Trigonal SnPb9Si6 from first principles

SnPb9Si6 was built from SnGe9Si6 (P3m1; itself made from Ge by substitution) by replacing Ge by Pb.

Method
PBE: plane-wave DFT (VASP), gave the structure
PET-MAD-S 1.6: machine-learned potential, relaxed for itself

Computing times, on virtual CPUs of a shared server
Method | k-points | One run
PBE (VASP) | 8×8×1 | 3.2 min on 4 CPUs
MS2 (VASP) | 8×8×1 | 11 min on 4 CPUs
PET-MAD-S 1.6 | n/a | under 1 s on 1 CPU
One run is the wall time to compute the 16-atom cell from scratch, at fixed geometry with those k-points, plus any analysis of its bands, orbitals and charges, which differs between methods.

An atom moved by 1.3 Å as the cell relaxed, so its bonds may not be those that it was built with. A machine-learned potential finds that this structure, once disturbed, distorts and gains at least 42 meV per atom. The density of states is a broadened average over interpolated bands, and can be 20% or more from the value at the Fermi level itself.

Structure
The crystal is trigonal, P3m1 (No. 156), with a = 4.313 Å, c = 32.780 Å. Its sites are Si 1a (0, 0, 0.6844), 1c (2/3, 1/3, 0.7972), 1b (1/3, 2/3, 0.5714), 1a (0, 0, 0.2335), 1a (0, 0, 0.4591), 1c (2/3, 1/3, 0.4399); Pb 1a (0, 0, 0.7670), 1a (0, 0, 0.5420), 1a (0, 0, 0.9387), 1b (1/3, 2/3, 0.6546), 1c (2/3, 1/3, 0.8791), 1a (0, 0, 0.3153), 1a (0, 0, 0.0469), 1b (1/3, 2/3, 0.2028), 1b (1/3, 2/3, 0.1086); Sn 1c (2/3, 1/3, 0.3593).

Properties
Formation energy (eV/atom): PBE gives 0.418, PET-MAD-S 1.6 gives 0.398
Volume per atom (Å³): PBE gives 33.01, PET-MAD-S 1.6 gives 32.37
Density of states within 0.4 eV of E_F (states/eV per atom): PBE gives 0.37

It has no band gap in PBE.

Stability
At 0 K, PET-MAD-S 1.6 finds a vibration that is very soft or unstable. In PBE it is unstable against its elements.